Crystal record: YPd2ZnGa2 (P-3m1)

The starting structure is a calculated one from the Alexandria database (agm004749023).

How was it computed?
We optimised the atoms and lattice with plane-wave r2SCAN in our DFT code, keeping the symmetry. For comparison we relaxed it with PBEsol (our DFT code).

Computing times, on virtual CPUs of a shared AMD EPYC server
Method | k-points | One run
r2SCAN (our DFT code) | 11×11×6 | 63 s on 1 CPU
PBEsol (our DFT code) | 11×11×6 | 33 s on 1 CPU
r2SCAN+SOC (our DFT code) | 11×11×6 | 55 s on 2 CPUs
r2SCAN-L (VASP) | 11×11×6 | not given
HSE06 (our DFT code) | 9×9×5 | 35 s on 6 CPUs
PBEsol+DMFT (w2dynamics) | 10×10×6 | not given
One run is the wall time to compute the 6-atom cell from scratch, at fixed geometry with those k-points, plus any analysis of its bands, orbitals and charges, which differs between methods. DMFT's k-points and times are for primitive cells, which can have fewer atoms, and one run covers its bands and all the iterations of its loop.

The plasma energy is the unscreened one, from the bands' slopes on the Fermi surface, which was sampled on a fine grid of its own, and not on the k-mesh. It is not the plasmon's energy, which is shifted by transitions between bands. Among metals that have been measured, Drude fits to optical data mostly come within 10% of such values for simple and noble metals. They are up to about 40% lower for transition metals and their compounds, and lower still for strongly correlated ones. The mean over directions is a root mean square. The resistivity is only the part that phonons cause in a perfect, ordered crystal, by the Boltzmann equation with harmonic phonons and no thermal expansion. In tests, half of 74 compounds measured 1.1 to 2 times r2SCAN's value, or 1.2 to 2.1 times PBEsol's, in part from their defects. A quarter measured more, carbides often several times as much, and a few about a third less than was computed. The mean over directions is the inverse of the mean conductivity, and is near a polycrystal's value.

Where are the atoms?
data_YPd2ZnGa2
_symmetry_space_group_name_H-M 'P-3m1'
_symmetry_Int_Tables_number 164
_cell_length_a 4.261
_cell_length_b 4.261
_cell_length_c 6.713
_cell_angle_alpha 90
_cell_angle_beta 90
_cell_angle_gamma 120
loop_
_atom_site_label
_atom_site_fract_x
_atom_site_fract_y
_atom_site_fract_z
Zn1 0 0 0.5
Ga1 0.6667 0.3333 0.2646
Y1 0 0 0
Pd1 0.3333 0.6667 0.3453

What is known of its stability?
At 0 K, r2SCAN finds no imaginary vibration in a supercell of 192 atoms.

What does the calculation predict?
Property | r2SCAN | PBEsol
Formation energy (eV/atom) | −0.720 | −0.701
Volume per atom (Å³) | 17.59 | 17.13
Resistivity from phonons at 300 K (mean over directions), in μΩ cm | 25.4 | 29.5
Drude plasma energy (mean over directions), in eV | 5.49 | 5.31

It has no band gap in r2SCAN. It has none in HSE06 either. Dynamical mean-field theory (PBEsol+DMFT in w2dynamics; U = 5.1 eV and J = 0.7 eV on Pd d) describes the paramagnet at 600 K. Such results depend on U and J. The paramagnet is a Fermi liquid. It has a mass enhancement of 1.0 and no large unscreened d moment.